Relaxed structures: USb

In USb, every U atom was replaced by Sc, Y or La. Each began in the structure of USb, and the atoms and the lattice relaxed within its symmetry.

USb (Fm-3m), spin-polarized, relaxed in optB86b-vdW (VASP):
{"group": "Fm-3m", "cell": {"a": 6.14}, "sites": [["Sb", "4a", 0, 0, 0], ["U", "4b", 0, 0, 0.5]]}

USb (Fm-3m), spin-polarized, relaxed in r2SCAN-L (VASP):
{"group": "Fm-3m", "cell": {"a": 6.353}, "sites": [["Sb", "4a", 0, 0, 0], ["U", "4b", 0, 0, 0.5]]}

ScSb (Fm-3m), relaxed in optB86b-vdW (VASP):
{"group": "Fm-3m", "cell": {"a": 5.847}, "sites": [["Sb", "4a", 0, 0, 0], ["Sc", "4b", 0, 0, 0.5]]}

ScSb (Fm-3m), relaxed in r2SCAN-L (VASP):
{"group": "Fm-3m", "cell": {"a": 5.875}, "sites": [["Sb", "4a", 0, 0, 0], ["Sc", "4b", 0, 0, 0.5]]}

ScSb (Fm-3m), relaxed in HSE06 (our DFT code):
{"group": "Fm-3m", "cell": {"a": 5.866}, "sites": [["Sb", "4a", 0, 0, 0], ["Sc", "4b", 0, 0, 0.5]]}

LaSb (Fm-3m), relaxed in optB86b-vdW (VASP):
{"group": "Fm-3m", "cell": {"a": 6.501}, "sites": [["La", "4b", 0, 0, 0.5], ["Sb", "4a", 0, 0, 0]]}

LaSb (Fm-3m), relaxed in r2SCAN-L (VASP):
{"group": "Fm-3m", "cell": {"a": 6.539}, "sites": [["La", "4b", 0, 0, 0.5], ["Sb", "4a", 0, 0, 0]]}

LaSb (Fm-3m), relaxed in HSE06 (our DFT code):
{"group": "Fm-3m", "cell": {"a": 6.533}, "sites": [["La", "4b", 0, 0, 0.5], ["Sb", "4a", 0, 0, 0]]}

YSb (Fm-3m), held on the lattice of USb, relaxed in PBEsol (our DFT code):
{"group": "Fm-3m", "cell": {"a": 6.093}, "sites": [["Sb", "4a", 0, 0, 0], ["Y", "4b", 0, 0, 0.5]]}

YSb (Fm-3m), held on the lattice of USb, relaxed in optB86b-vdW (VASP):
{"group": "Fm-3m", "cell": {"a": 6.139}, "sites": [["Sb", "4a", 0, 0, 0], ["Y", "4b", 0, 0, 0.5]]}

YSb (Fm-3m), held on the lattice of USb, relaxed in r2SCAN (VASP):
{"group": "Fm-3m", "cell": {"a": 6.356}, "sites": [["Sb", "4a", 0, 0, 0], ["Y", "4b", 0, 0, 0.5]]}

YSb (Fm-3m), held on the lattice of USb, relaxed in r2SCAN-L (VASP):
{"group": "Fm-3m", "cell": {"a": 6.351}, "sites": [["Sb", "4a", 0, 0, 0], ["Y", "4b", 0, 0, 0.5]]}

YSb (Fm-3m), held on the lattice of USb, relaxed in HSE06 (our DFT code):
{"group": "Fm-3m", "cell": {"a": 6.385}, "sites": [["Sb", "4a", 0, 0, 0], ["Y", "4b", 0, 0, 0.5]]}
